Relaxed structures: VFeSb

Films of VFeSb with (110) faces were cut to different thicknesses. Each has the bulk's composition, and bare surfaces. Indices refer to the conventional cell of the ordered crystal (F-43m). The in-plane lattice was held at the bulk's, and all atoms relaxed.

The (110) surface of VFeSb (F-43m), 4.1 Å film, relaxed in PBE (GPAW) (doubtful):
6
Lattice="5.7948 0 0 0 4.0975 0 0 0 15.0472" pbc="T T F"
Sb 0.061 2.049 6.172
Fe 4.356 0 6.696
V 2.827 2.049 6.813
V 5.724 0 8.234
Fe 1.459 2.049 8.351
Sb 2.958 0 8.875

The (110) surface of VFeSb (F-43m), 6.1 Å film, spin-polarized, relaxed in PBE (GPAW) (doubtful):
9
Lattice="5.7948 0 0 0 4.0975 0 0 0 17.0944" pbc="T T F"
Sb 0.117 2.049 6.265
Fe 4.314 0 6.57
V 2.953 2.049 6.633
Sb 2.786 0 8.547
V 5.675 0 8.547
Fe 1.397 2.049 8.547
Fe 4.314 0 10.524
V 2.953 2.049 10.462
Sb 0.117 2.049 10.83

The (110) surface of VFeSb (F-43m), 8.2 Å film, spin-polarized, relaxed in PBE (GPAW) (doubtful):
12
Lattice="5.7948 0 0 0 4.0975 0 0 0 19.1416" pbc="T T F"
Sb 0.119 2.049 6.237
Fe 4.298 0 6.6
V 2.955 2.049 6.67
V 5.751 0 8.406
Fe 1.417 2.049 8.462
Sb 2.843 0 8.656
Sb 5.741 2.049 10.485
Fe 4.315 0 10.68
V 2.854 2.049 10.735
V 0.058 0 12.472
Fe 1.401 2.049 12.541
Sb 3.017 0 12.904

The (110) surface of VFeSb (F-43m), 10.2 Å film, relaxed in PBE (GPAW) (doubtful):
15
Lattice="5.7948 0 0 0 4.0975 0 0 0 21.1888" pbc="T T F"
Sb 0.144 2.049 6.254
Fe 4.367 0 6.671
V 2.948 2.049 6.702
V 5.69 0 8.46
Fe 1.447 2.049 8.495
Sb 2.817 0 8.611
Fe 4.309 0 10.594
V 2.883 2.049 10.594
Sb 5.788 2.049 10.594
Sb 2.817 0 12.578
V 5.69 0 12.728
Fe 1.447 2.049 12.694
Fe 4.367 0 14.518
V 2.948 2.049 14.487
Sb 0.144 2.049 14.934
